Monoclinic K6S2HCl from first principles

This crystal was built from Li6S2HI (C2; itself made from Ag3SI by substitution) by replacing I by Cl, then replacing Li by K.

Structure relaxed by PBEsol in the program GPAW. Relaxed separately: the machine-learned potential PET-OMat-S.

Computing times, on virtual CPUs of a shared server
Method | k-points | One run
PBEsol (GPAW) | 5×5×3 | 4 min on 2 CPUs
PET-OMat-S | n/a | under 1 s on 1 CPU
One run is the wall time to compute the 10-atom cell from scratch, at fixed geometry with those k-points, plus any analysis of its bands, orbitals and charges, which differs between methods.

A machine-learned potential finds that this structure, once disturbed, distorts and gains at least 62 meV per atom. The formation energy's elemental references include the S8 molecule.

Method | Band gap (eV) | Formation energy (eV/atom) | Volume per atom (Å³) | Harmonic-mean electron mass (m_e)
PBEsol | 2.24 | −0.947 | 37.18 | 0.666
PET-OMat-S | n/a | −0.968 | 39.16 | n/a

In PBEsol the gap is nearly direct; the valence edge is mainly S p.

At 0 K, PET-OMat-S finds it unstable, with imaginary vibration at the zone centre (down to 57i cm⁻¹).

data_K6S2HCl
_symmetry_space_group_name_H-M 'C2'
_symmetry_Int_Tables_number 5
_cell_length_a 8.672
_cell_length_b 7.563
_cell_length_c 11.507
_cell_angle_alpha 90
_cell_angle_beta 99.79
_cell_angle_gamma 90
loop_
_atom_site_label
_atom_site_fract_x
_atom_site_fract_y
_atom_site_fract_z
H1 0 0.4956 0.5
K1 0.2057 0.312 0.1932
K2 0 0.9007 0
K3 0.1634 0.3193 0.6719
K4 0 0.8372 0.5
S1 0.0184 0.9997 0.2601
Cl1 0 0.5044 0